Relaxed structures: Al2PSb

The P and Sb atoms of Al2PSb were arranged in different patterns on the sites that they share. All patterns used one cell of 16 atoms with 8 of these sites, and the atoms and the lattice relaxed.

Al2PSb (Ima2), relaxed in PBE (VASP):
{"group": "Ima2", "cell": {"a": 8.29, "b": 8.308, "c": 11.724}, "sites": [["Al", "4b", 0.25, 0.511, 0.6326], ["Al", "4b", 0.25, 0.5179, 0.1162], ["Al", "8c", 0.0139, 0.734, 0.8752], ["P", "4a", 0, 0, 0.2502], ["P", "4b", 0.25, 0.747, 0.4992], ["Sb", "4a", 0, 0, 0.7512], ["Sb", "4b", 0.25, 0.2499, 0.5002]]}

Al2PSb (F-43m), relaxed in PBE (VASP):
{"group": "F-43m", "cell": {"a": 11.741}, "sites": [["Al", "4a", 0, 0, 0], ["Al", "4b", 0, 0, 0.5], ["Al", "24g", 0.016, 0.25, 0.75], ["P", "16e", 0.1255, 0.1255, 0.8745], ["Sb", "16e", 0.1266, 0.1266, 0.3734]]}
